Relaxed structures: TiV2MoO6

In TiV2MoO6, one Ti atom in 4 was replaced by Sc, Nb or Ta. All runs used one cell of 40 atoms, in which the atoms and the lattice relaxed.

TiV2MoO6 (R3), spin-polarized, relaxed in r2SCAN (VASP) (doubtful):
{"group": "R3", "cell": {"a": 5.033, "c": 14.329}, "sites": [["Mo", "3a", 0, 0, 0.5092], ["O", "9b", 0.004, 0.3421, 0.2709], ["O", "9b", 0.0302, 0.6719, 0.7663], ["Ti", "3a", 0, 0, 0.0038], ["V", "3a", 0, 0, 0.1951], ["V", "3a", 0, 0, 0.6956]]}

TiV2MoO6 (R3), spin-polarized, relaxed in N12 (VASP):
{"group": "R3", "cell": {"a": 4.82, "c": 14.654}, "sites": [["Mo", "3a", 0, 0, 0.5122], ["O", "9b", 0.0021, 0.3298, 0.6038], ["O", "9b", 0.0189, 0.6784, 0.7664], ["Ti", "3a", 0, 0, 0.0099], ["V", "3a", 0, 0, 0.1917], ["V", "3a", 0, 0, 0.691]]}

Sc substituting for Ti in TiV2MoO6 (R3), 1 in 4, spin-polarized, relaxed in r2SCAN (VASP) (doubtful):
{"group": "R3", "cell": {"a": 10.118, "c": 14.31}, "sites": [["Mo", "3a", 0, 0, 0.4902], ["Mo", "9b", 0.0067, 0.5017, 0.4924], ["O", "9b", 0.001, 0.3281, 0.7287], ["O", "9b", 0.0021, 0.831, 0.7279], ["O", "9b", 0.003, 0.8398, 0.3947], ["O", "9b", 0.015, 0.1804, 0.2325], ["O", "9b", 0.016, 0.6809, 0.2331], ["O", "9b", 0.1567, 0.6766, 0.7302], ["O", "9b", 0.1638, 0.0149, 0.9012], ["O", "9b", 0.1645, 0.4875, 0.2348], ["Sc", "3a", 0, 0, 0.0034], ["Ti", "9b", 0.0021, 0.5018, 0.9962], ["V", "3a", 0, 0, 0.3022], ["V", "3a", 0, 0, 0.8071], ["V", "9b", 0.0048, 0.5037, 0.3029], ["V", "9b", 0.1673, 0.3353, 0.1371]]}

Sc substituting for Ti in TiV2MoO6 (R3), 1 in 4, spin-polarized, relaxed in N12 (VASP):
{"group": "R3", "cell": {"a": 9.695, "c": 14.614}, "sites": [["Mo", "3a", 0, 0, 0.4865], ["Mo", "9b", 0.0072, 0.5014, 0.4889], ["O", "9b", 0.0001, 0.3293, 0.7296], ["O", "9b", 0.0002, 0.8334, 0.7301], ["O", "9b", 0.0008, 0.8371, 0.395], ["O", "9b", 0.0092, 0.172, 0.2327], ["O", "9b", 0.0104, 0.6718, 0.2325], ["O", "9b", 0.1566, 0.6708, 0.7311], ["O", "9b", 0.1624, 0.4924, 0.2334], ["O", "9b", 0.1697, 0.0135, 0.8997], ["Sc", "3a", 0, 0, 0.9968], ["Ti", "9b", 0, 0.5017, 0.9897], ["V", "3a", 0, 0, 0.3062], ["V", "3a", 0, 0, 0.8098], ["V", "9b", 0.005, 0.5044, 0.3092], ["V", "9b", 0.1655, 0.336, 0.1409]]}

Nb substituting for Ti in TiV2MoO6 (R3), 1 in 4, spin-polarized, relaxed in r2SCAN (VASP) (doubtful):
{"group": "R3", "cell": {"a": 10.076, "c": 14.454}, "sites": [["Mo", "3a", 0, 0, 0.5099], ["Mo", "9b", 0.1656, 0.832, 0.8433], ["Nb", "3a", 0, 0, 0.0069], ["O", "9b", 0.0002, 0.1561, 0.0999], ["O", "9b", 0.0021, 0.8327, 0.9369], ["O", "9b", 0.0036, 0.6548, 0.1001], ["O", "9b", 0.005, 0.3358, 0.9375], ["O", "9b", 0.0117, 0.1795, 0.4319], ["O", "9b", 0.1611, 0.6668, 0.9382], ["O", "9b", 0.1635, 0.1607, 0.6055], ["O", "9b", 0.1682, 0.4868, 0.434], ["Ti", "9b", 0.1664, 0.3343, 0.3378], ["V", "3a", 0, 0, 0.1978], ["V", "3a", 0, 0, 0.6974], ["V", "9b", 0.0049, 0.5014, 0.1938], ["V", "9b", 0.1676, 0.8317, 0.0281]]}

Nb substituting for Ti in TiV2MoO6 (R3), 1 in 4, spin-polarized, relaxed in PBEsol (VASP) (doubtful):
{"group": "R3", "cell": {"a": 9.679, "c": 14.844}, "sites": [["Mo", "3a", 0, 0, 0.489], ["Mo", "9b", 0.1669, 0.8324, 0.8208], ["Nb", "3a", 0, 0, 0.988], ["O", "9b", 0.0006, 0.8364, 0.3976], ["O", "9b", 0.0011, 0.8318, 0.0651], ["O", "9b", 0.0016, 0.8318, 0.7295], ["O", "9b", 0.0026, 0.3336, 0.7299], ["O", "9b", 0.0086, 0.1705, 0.2345], ["O", "9b", 0.0088, 0.6709, 0.2349], ["O", "9b", 0.1612, 0.4914, 0.2358], ["O", "9b", 0.166, 0.0053, 0.898], ["Ti", "9b", 0.002, 0.5006, 0.9909], ["V", "3a", 0, 0, 0.3102], ["V", "3a", 0, 0, 0.8058], ["V", "9b", 0.1662, 0.8325, 0.6435], ["V", "9b", 0.1666, 0.3368, 0.1441]]}

Nb substituting for Ti in TiV2MoO6 (R3), 1 in 4, spin-polarized, relaxed in N12 (VASP) (doubtful):
{"group": "R3", "cell": {"a": 9.7, "c": 14.697}, "sites": [["Mo", "3a", 0, 0, 0.511], ["Mo", "9b", 0.0005, 0.5007, 0.5118], ["Nb", "3a", 0, 0, 0.0103], ["O", "9b", 0.0002, 0.8315, 0.935], ["O", "9b", 0.0035, 0.3341, 0.9367], ["O", "9b", 0.0041, 0.1754, 0.431], ["O", "9b", 0.0042, 0.1642, 0.1009], ["O", "9b", 0.0046, 0.676, 0.4318], ["O", "9b", 0.1637, 0.1624, 0.6031], ["O", "9b", 0.1644, 0.668, 0.9371], ["O", "9b", 0.1707, 0.4947, 0.4324], ["Ti", "9b", 0.1669, 0.3349, 0.3419], ["V", "3a", 0, 0, 0.1944], ["V", "3a", 0, 0, 0.6913], ["V", "9b", 0.0047, 0.5008, 0.1899], ["V", "9b", 0.1665, 0.8325, 0.0237]]}

Ta substituting for Ti in TiV2MoO6 (R3), 1 in 4, spin-polarized, relaxed in r2SCAN (VASP) (doubtful):
40
Lattice="-5.0483 -2.915 4.8125 -5.0476 2.9155 -4.8115 0.0008 -5.8302 -4.8119" pbc="T T T"
O -4.29 -4.491 -6.27
O -6.797 -2.783 -6.27
O -4.063 -1.466 -6.269
V -5.05 -2.913 -5.262
O -8.407 -5.867 -3.902
O -3.369 -5.873 -3.91
O -5.852 -4.342 -3.936
O -0.813 -4.346 -3.902
O -8.452 -2.889 -3.908
O -3.41 -2.892 -3.936
O -5.887 -1.503 -3.936
O -3.328 0.024 -3.909
O -5.93 1.473 -3.904
V -2.57 -4.362 -2.804
V -7.544 -4.338 -2.802
V -5.038 -0.038 -2.803
Mo -5.049 -2.913 -2.557
O -6.77 -5.689 -1.45
O -1.785 -3.015 -1.453
O -6.595 -0.034 -1.451
O -4.274 -7.387 -1.411
O -4.079 -4.367 -1.429
O -6.794 -3.027 -1.428
O -9.311 -1.348 -1.41
O -4.277 -1.344 -1.43
O -1.564 -0.005 -1.413
V -5.052 -5.776 -0.405
V -7.527 -1.479 -0.406
V -2.57 -1.485 -0.409
Ti -7.585 -4.37 -0.063
Ti -2.521 -4.382 -0.066
Ti -5.044 0.013 -0.064
O -5.928 -4.414 0.901
O -3.31 -2.923 0.897
O -5.909 -1.4 0.901
V -5.049 -2.913 1.956
Mo -5.058 -5.814 2.269
Mo -7.557 -1.454 2.269
Mo -2.536 -1.471 2.267
Ta -5.051 -2.913 4.725

Ta substituting for Ti in TiV2MoO6 (R3), 1 in 4, spin-polarized, relaxed in PBEsol (VASP) (doubtful):
40
Lattice="-4.8466 -2.7977 4.9475 -4.8466 2.7971 -4.948 -0.0006 -5.5952 -4.948" pbc="T T T"
O -4.105 -4.234 -6.441
O -6.467 -2.723 -6.441
O -3.976 -1.432 -6.44
V -4.849 -2.796 -5.323
O -8.058 -5.589 -4.005
O -3.227 -5.618 -4.017
O -5.642 -4.172 -4.024
O -0.826 -4.177 -4.004
O -8.105 -2.79 -4.016
O -3.261 -2.795 -4.024
O -5.645 -1.422 -4.024
O -3.216 0.021 -4.016
O -5.665 1.378 -4.005
V -7.242 -4.161 -2.828
V -2.472 -4.187 -2.828
V -4.835 -0.042 -2.828
Mo -4.85 -2.796 -2.667
O -4.097 -7.015 -1.493
O -6.452 -5.516 -1.48
O -3.984 -4.231 -1.469
O -6.525 -2.828 -1.469
O -1.692 -2.824 -1.481
O -8.879 -1.337 -1.493
O -4.038 -1.329 -1.47
O -6.404 -0.048 -1.48
O -1.569 -0.035 -1.493
V -4.853 -5.566 -0.352
V -7.246 -1.408 -0.352
V -2.448 -1.414 -0.353
Ti -7.292 -4.199 -0.155
Ti -2.412 -4.21 -0.156
Ti -4.843 0.021 -0.156
O -5.665 -4.209 0.923
O -3.217 -2.795 0.922
O -5.665 -1.383 0.923
V -4.848 -2.796 2.051
Mo -4.856 -5.59 2.277
Mo -7.266 -1.391 2.277
Mo -2.425 -1.405 2.277
Ta -4.849 -2.795 4.779

Ta substituting for Ti in TiV2MoO6 (R3), 1 in 4, spin-polarized, relaxed in N12 (VASP) (doubtful):
40
Lattice="-4.8566 -2.8036 4.8967 -4.8565 2.8038 -4.8964 0.0003 -5.6081 -4.897" pbc="T T T"
O -4.112 -4.253 -6.375
O -6.489 -2.723 -6.375
O -3.975 -1.43 -6.375
V -4.859 -2.802 -5.285
O -8.081 -5.615 -3.968
O -3.236 -5.64 -3.975
O -5.646 -4.178 -3.99
O -0.811 -4.187 -3.968
O -8.127 -2.788 -3.974
O -3.273 -2.796 -3.99
O -5.657 -1.432 -3.99
O -3.212 0.022 -3.974
O -5.684 1.395 -3.968
V -7.252 -4.167 -2.808
V -2.48 -4.192 -2.808
V -4.844 -0.048 -2.807
Mo -4.859 -2.802 -2.638
O -4.107 -7.047 -1.461
O -6.468 -5.523 -1.466
O -3.985 -4.233 -1.456
O -6.535 -2.843 -1.456
O -1.697 -2.835 -1.466
O -8.911 -1.33 -1.461
O -4.056 -1.331 -1.456
O -6.41 -0.047 -1.466
O -1.558 -0.029 -1.461
V -4.861 -5.566 -0.358
V -7.251 -1.418 -0.358
V -2.464 -1.422 -0.358
Ti -7.306 -4.207 -0.144
Ti -2.419 -4.218 -0.144
Ti -4.852 0.021 -0.144
O -5.679 -4.221 0.914
O -3.22 -2.803 0.914
O -5.678 -1.381 0.914
V -4.859 -2.801 2.026
Mo -4.866 -5.598 2.264
Mo -7.277 -1.397 2.264
Mo -2.433 -1.41 2.264
Ta -4.859 -2.802 4.753
